Crystal record: BiTaS4 (C2/m)

The starting structure is a calculated one from the Alexandria database (agm005813729).

Method
The geometry is from r2SCAN+D3(BJ) (VASP, 520 eV cutoff) under symmetry constraints.

Computing times, on virtual CPUs of a shared Intel Xeon server
Method | k-points | One run
r2SCAN+D3(BJ) (VASP) | 10×6×10 | not given
r2SCAN+D3(BJ) (GPAW) | 10×6×10 | 6.1 min on 8 CPUs
MS0 (VASP) | 10×6×10 | not given
LAK (VASP) | 10×6×10 | not given
HSE06+D3(BJ) (VASP) | 10×6×10 | not given
One run is the wall time to compute the 6-atom cell from scratch, at fixed geometry with those k-points, plus any analysis of its bands, orbitals and charges, which differs between methods. HSE06+D3(BJ) (VASP) takes its exact exchange from every second k-point along each axis.

A machine-learned potential finds that this structure, once disturbed, distorts and gains at least 7 meV per atom. The formation energy's elemental references include the S8 molecule. The density of states is a broadened average over interpolated bands, and can be 20% or more from the value at the Fermi level itself.

Structure
Monoclinic, C2/m (No. 12), with a = 13.110 Å, b = 3.656 Å, c = 6.712 Å, β = 119.0°
S 4i (0.1226, 0, 0.760), 4i (0.6270, 0, 0.332)
Ta 2d (0, 1/2, 1/2)
Bi 2a (0, 0, 0)

Properties
Method | Formation energy (eV/atom) | Volume per atom (Å³) | Density of states at E_F (states/eV per atom)
r2SCAN+D3(BJ) | −0.804 | 23.45 | 0.08

It has no band gap in r2SCAN+D3(BJ), and the states at the Fermi level are mainly Ta d and S p. It has none in HSE06+D3(BJ) either. Local-orbital LDA in the program SIESTA disagrees on the volume per atom, giving 21.77 Å³.